Relaxed structures: Ti2Si3C5

One point defect at a time was put into Ti2Si3C5: C vacancy (site 2 of 5); Si vacancy (site 1 of 3); Li interstitial. The perfect cell has 30 atoms. Its lattice was held, and the atoms relaxed.

A neutral C vacancy (site 2 of 5) in Ti2Si3C5 (P3m1), 30-atom cell, relaxed in r2SCAN (VASP):
{"group": "P31m", "cell": {"a": 5.491, "c": 13.132}, "sites": [["C", "2b", "1/3", "2/3", 0.6377], ["C", "3c", 0, 0.3225, 0.8545], ["C", "3c", 0, 0.334, 0.2631], ["C", "3c", 0, 0.6657, 0.0446], ["C", "3c", 0, 0.6704, 0.4525], ["Si", "3c", 0, 0.3314, 0.9992], ["Si", "3c", 0, 0.3332, 0.405], ["Si", "3c", 0, 0.6546, 0.5979], ["Ti", "1a", 0, 0, 0.7817], ["Ti", "2b", "1/3", "2/3", 0.7974], ["Ti", "3c", 0, 0.6665, 0.2033]]}

A neutral C vacancy (site 2 of 5) in Ti2Si3C5 (P3m1), 30-atom cell, relaxed in PBE (GPAW):
{"group": "P31m", "cell": {"a": 5.52, "c": 13.203}, "sites": [["C", "2b", "1/3", "2/3", 0.6382], ["C", "3c", 0, 0.3221, 0.8541], ["C", "3c", 0, 0.334, 0.2627], ["C", "3c", 0, 0.6657, 0.0448], ["C", "3c", 0, 0.6705, 0.4524], ["Si", "3c", 0, 0.3315, 0.9993], ["Si", "3c", 0, 0.3333, 0.405], ["Si", "3c", 0, 0.6568, 0.5982], ["Ti", "1a", 0, 0, 0.7817], ["Ti", "2b", "1/3", "2/3", 0.7974], ["Ti", "3c", 0, 0.6665, 0.2031]]}

A neutral Si vacancy (site 1 of 3) in Ti2Si3C5 (P3m1), 30-atom cell, spin-polarized, relaxed in r2SCAN (VASP):
{"group": "P31m", "cell": {"a": 5.491, "c": 13.132}, "sites": [["C", "1a", 0, 0, 0.0479], ["C", "1a", 0, 0, 0.4294], ["C", "2b", "1/3", "2/3", 0.0466], ["C", "2b", "1/3", "2/3", 0.4453], ["C", "3c", 0, 0.4175, 0.6469], ["C", "3c", 0, 0.664, 0.2594], ["C", "3c", 0, 0.6643, 0.8605], ["Si", "2b", "1/3", "2/3", 0.5877], ["Si", "3c", 0, 0.6639, 0.4003], ["Si", "3c", 0, 0.6671, 0.0037], ["Ti", "1a", 0, 0, 0.2055], ["Ti", "2b", "1/3", "2/3", 0.2025], ["Ti", "3c", 0, 0.3372, 0.7985]]}

A neutral Si vacancy (site 1 of 3) in Ti2Si3C5 (P3m1), 30-atom cell, spin-polarized, relaxed in PBE (GPAW) (doubtful):
{"group": "P31m", "cell": {"a": 5.52, "c": 13.203}, "sites": [["C", "1a", 0, 0, 0.0486], ["C", "1a", 0, 0, 0.428], ["C", "2b", "1/3", "2/3", 0.0468], ["C", "2b", "1/3", "2/3", 0.4448], ["C", "3c", 0, 0.4262, 0.6484], ["C", "3c", 0, 0.6632, 0.2587], ["C", "3c", 0, 0.664, 0.8608], ["Si", "2b", "1/3", "2/3", 0.5871], ["Si", "3c", 0, 0.6642, 0.3999], ["Si", "3c", 0, 0.6674, 0.0041], ["Ti", "1a", 0, 0, 0.2057], ["Ti", "2b", "1/3", "2/3", 0.202], ["Ti", "3c", 0, 0.3377, 0.7985]]}

A neutral Li interstitial in Ti2Si3C5 (P3m1), 30-atom cell, relaxed in r2SCAN (VASP):
31
Lattice="4.7557 2.7457 0 0 -5.4914 0 0 0 -13.1325" pbc="T T T"
Si 0.811 -3.182 -13.005
Si 2.417 -0.435 -12.992
Si 3.991 2.293 -13.005
C 0.863 -3.167 -11.169
C 4.03 -3.16 -11.169
C 2.441 -0.421 -11.161
Ti 0.83 -1.351 -10.246
Ti 4.007 -1.346 -10.245
Ti 2.423 1.398 -10.245
C 0.938 -4.949 -8.486
C 2.524 -2.204 -8.486
C 4.11 0.542 -8.507
Si 0.931 -3.116 -7.838
Si 2.53 -0.37 -7.841
Si 4.108 2.364 -7.838
C 0.93 -3.09 -5.939
C 2.576 -0.343 -5.945
C 4.13 2.35 -5.939
Si 2.47 -3.977 -5.293
Si 4.132 -1.364 -5.293
Si 1.048 -1.225 -5.297
Li 4.166 0.575 -4.135
C 0.974 -1.268 -3.418
C 4.148 -1.24 -3.418
C 2.585 1.467 -3.418
Ti 1.102 -3.092 -2.431
Ti 4.215 -2.991 -2.431
Ti 2.56 -0.352 -2.416
C 2.426 -2.259 -0.651
C 0.842 0.484 -0.651
C 4.001 0.48 -0.604

A neutral Li interstitial in Ti2Si3C5 (P3m1), 30-atom cell, relaxed in PBE (GPAW):
31
Lattice="4.7808 2.7602 0 0 -5.5204 0 0 0 -13.2029" pbc="T T T"
Si 0.816 -3.198 -13.074
Si 2.432 -0.436 -13.061
Si 4.013 2.306 -13.074
C 0.875 -3.18 -11.226
C 4.058 -3.173 -11.226
C 2.461 -0.419 -11.217
Ti 0.839 -1.356 -10.291
Ti 4.034 -1.349 -10.288
Ti 2.442 1.408 -10.288
C 4.13 0.544 -8.568
C 0.942 -4.976 -8.545
C 2.536 -2.217 -8.545
Si 0.935 -3.133 -7.89
Si 2.543 -0.372 -7.893
Si 4.129 2.376 -7.89
C 0.932 -3.106 -5.977
C 2.589 -0.345 -5.983
C 4.15 2.36 -5.977
Si 2.483 -3.999 -5.326
Si 4.152 -1.37 -5.326
Si 1.05 -1.234 -5.329
Li 4.18 0.573 -4.122
C 0.98 -1.274 -3.431
C 4.165 -1.256 -3.431
C 2.588 1.475 -3.431
Ti 1.11 -3.11 -2.434
Ti 4.236 -3.004 -2.434
Ti 2.568 -0.358 -2.42
C 2.44 -2.269 -0.664
C 0.848 0.488 -0.664
C 4.023 0.483 -0.614
